Relaxed structures: La3Rh9B2Sb

In La3Rh9B2Sb, one B atom in 4 was replaced by F or Cl. All runs used one cell of 30 atoms, in which the atoms and the lattice relaxed.

La3Rh9B2Sb (P-3m1), relaxed in r2SCAN:
{"group": "P-3m1", "cell": {"a": 5.882, "c": 8.784}, "sites": [["B", "2d", "1/3", "2/3", 0.8565], ["La", "1a", 0, 0, 0], ["La", "2d", "1/3", "2/3", 0.3454], ["Rh", "3e", 0, 0.5, 0], ["Rh", "6i", 0.1649, 0.3298, 0.7278], ["Sb", "1b", 0, 0, 0.5]]}

La3Rh9B2Sb (P-3m1), relaxed in PBEsol:
{"group": "P-3m1", "cell": {"a": 5.835, "c": 8.721}, "sites": [["B", "2d", "1/3", "2/3", 0.1431], ["La", "1a", 0, 0, 0], ["La", "2d", "1/3", "2/3", 0.6539], ["Rh", "3e", 0, 0.5, 0], ["Rh", "6i", 0.1646, 0.3292, 0.272], ["Sb", "1b", 0, 0, 0.5]]}

F substituting for B in La3Rh9B2Sb (P-3m1), 1 in 4, relaxed in r2SCAN:
30
Lattice="5.88 -0.0197 -0.1875 -2.957 5.0834 0.1889 -0.5871 0.3438 17.7496" pbc="T T T"
B 2.976 1.653 1.071
Rh 1.499 0.814 2.244
Rh 4.472 0.789 2.199
Rh 2.964 3.352 2.244
La 0.04 3.348 2.912
Sb -2.777 4.973 4.506
La 3.074 1.597 5.172
Rh 0.19 1.743 6.137
Rh 1.506 4.019 6.142
Rh -1.182 4.054 6.238
La 5.562 0.165 8.224
F -1.24 4.127 8.419
Rh 1.18 2.697 8.674
B 2.624 1.861 10
Rh -1.272 2.499 10.144
Rh 0.126 4.916 10.148
Rh 0.856 1.209 10.977
Rh 2.303 3.717 10.978
Rh 3.361 1.436 12.235
La -0.578 3.709 12.589
Sb -3.368 5.322 13.259
La 2.168 2.126 14.952
Rh -0.785 2.08 15.105
Rh 0.73 4.707 15.107
Rh -2.177 4.634 15.411
B -0.593 3.719 16.38
La 5.233 0.355 17.424
Rh 0.835 2.895 17.644
Rh -2.078 2.919 17.731
Rh -0.642 5.405 17.732

F substituting for B in La3Rh9B2Sb (P-3m1), 1 in 4, relaxed in PBEsol:
30
Lattice="5.8338 -0.0229 -0.1992 -2.9367 5.0423 0.1999 -0.6228 0.3619 17.5954" pbc="T T T"
B 2.952 1.637 1.052
Rh 1.495 0.798 2.228
Rh 4.446 0.774 2.164
Rh 2.949 3.318 2.228
La 0.047 3.314 2.887
Sb -2.759 4.934 4.485
La 3.048 1.582 5.095
Rh 0.179 1.731 6.088
Rh 1.485 3.991 6.091
Rh -1.168 4.017 6.203
La 5.479 0.181 8.139
F -1.266 4.123 8.345
Rh 1.131 2.694 8.582
B 2.582 1.854 9.889
Rh -1.274 2.49 10.082
Rh 0.104 4.876 10.083
Rh 0.831 1.203 10.867
Rh 2.269 3.696 10.87
Rh 3.269 1.455 12.151
La -0.618 3.7 12.507
Sb -3.384 5.299 13.139
La 2.102 2.13 14.822
Rh -0.825 2.079 14.975
Rh 0.683 4.692 14.974
Rh -2.214 4.623 15.29
B -0.634 3.711 16.238
La 5.155 0.367 17.261
Rh 0.789 2.888 17.494
Rh -2.099 2.913 17.581
Rh -0.676 5.378 17.582

Cl substituting for B in La3Rh9B2Sb (P-3m1), 1 in 4, relaxed in r2SCAN:
30
Lattice="5.831 0 0 -2.9155 5.0498 0 0 0 18.5289" pbc="T T T"
B 2.915 1.683 1.209
Rh 1.451 0.838 2.388
Rh 4.38 0.838 2.388
Rh 2.915 3.375 2.388
La 0 3.367 2.855
Sb 0 0 4.402
La 2.915 1.683 5.369
Rh 0 1.694 6.355
Rh -1.448 4.203 6.355
Rh 1.448 4.203 6.355
Cl 0 3.367 8.019
La 0 0 9.073
Rh -1.37 2.576 9.865
Rh 1.37 2.576 9.865
Rh 0 4.948 9.865
B 2.915 1.683 10.886
Rh 1.371 0.792 11.941
Rh 4.46 0.792 11.941
Rh 2.915 3.466 11.941
La 0 3.367 12.86
Sb 0 0 14.01
La 2.915 1.683 15.512
Rh 0 1.664 16.038
Rh -1.474 4.218 16.038
Rh 1.474 4.218 16.038
B 0 3.367 17.194
La 0 0 18.471
Rh 2.915 0.007 18.457
Rh 1.463 2.522 18.457
Rh 4.367 2.522 18.457

Cl substituting for B in La3Rh9B2Sb (P-3m1), 1 in 4, relaxed in PBEsol:
30
Lattice="5.7921 0 0 -2.8961 5.0161 0 0 0 18.2853" pbc="T T T"
B 2.896 1.672 1.2
Rh 1.439 0.831 2.367
Rh 4.353 0.831 2.367
Rh 2.896 3.355 2.367
La 0 3.344 2.823
Sb 0 0 4.365
La 2.896 1.672 5.31
Rh 0 1.67 6.333
Rh -1.45 4.181 6.333
Rh 1.45 4.181 6.333
Cl 0 3.344 7.906
La 0 0 8.991
Rh -1.362 2.558 9.685
Rh 1.362 2.558 9.685
Rh 0 4.917 9.685
B 2.896 1.672 10.714
Rh 1.366 0.789 11.761
Rh 4.426 0.789 11.761
Rh 2.896 3.438 11.761
La 0 3.344 12.663
Sb 0 0 13.812
La 2.896 1.672 15.292
Rh 0 1.648 15.827
Rh -1.469 4.192 15.827
Rh 1.469 4.192 15.827
B 0 3.344 16.969
La 0 0 18.235
Rh 2.896 0.008 18.217
Rh 1.455 2.504 18.217
Rh 4.337 2.504 18.217
